Computed properties of Ce2FeO4 (I4/mmm)

Ce2FeO4 was derived from La2CuO4 (Cmce) by replacing Cu by Fe, then replacing La by Ce.

Method
Structure relaxed by PBEsol in the program VASP. Relaxed separately: the machine-learned potential SevenNet-l3i5 and r2SCAN (VASP).

Computing times, on virtual CPUs of a shared Intel Xeon server
Method | k-points | One run
PBEsol (VASP) | 10×10×10 | 3.7 min on 4 CPUs
r2SCAN (VASP) | 10×10×10 | 3.6 min on 16 CPUs
SevenNet-l3i5 | n/a | under 1 s on 1 CPU
One run is the wall time to compute the 7-atom cell from scratch, at fixed geometry with those k-points, plus any analysis of its bands, orbitals and charges, which differs between methods.

A machine-learned potential finds that this structure, once disturbed, distorts and gains at least 80 meV per atom. PBEsol often misses the gap of magnetic compounds like this one. The density of states is a broadened average over interpolated bands, and can be 20% or more from the value at the Fermi level itself. Bulk Ce2FeO4 was computed with parallel spins. At its relaxed geometry under PBEsol, one antiparallel start ends about 200 meV per magnetic atom higher, and no other order was tried.

Structure
data_Ce2FeO4
_symmetry_space_group_name_H-M 'I4/mmm'
_symmetry_Int_Tables_number 139
_cell_length_a 3.74
_cell_length_b 3.74
_cell_length_c 12.289
_cell_angle_alpha 90
_cell_angle_beta 90
_cell_angle_gamma 90
loop_
_atom_site_label
_atom_site_fract_x
_atom_site_fract_y
_atom_site_fract_z
O1 0 0.5 0
O2 0 0 0.1808
Fe1 0 0 0
Ce1 0 0 0.3617

Stability
At 0 K, SevenNet-l3i5 finds it unstable, with imaginary vibration at the zone centre (down to 70i cm⁻¹).

Properties
Property | Method and value
Formation energy (eV/atom) | PBEsol gives −2.648
Spin moment per atom (μB) | PBEsol gives 0.51, r2SCAN gives 0.78
Volume per atom (Å³) | PBEsol gives 12.28, SevenNet-l3i5 gives 13.94
Bulk modulus (GPa) | SevenNet-l3i5 gives 124
Density of states at E_F (states/eV per atom) | PBEsol gives 1.41, r2SCAN gives 1.21

It has no band gap in PBEsol, and the states at the Fermi level are mainly Ce f.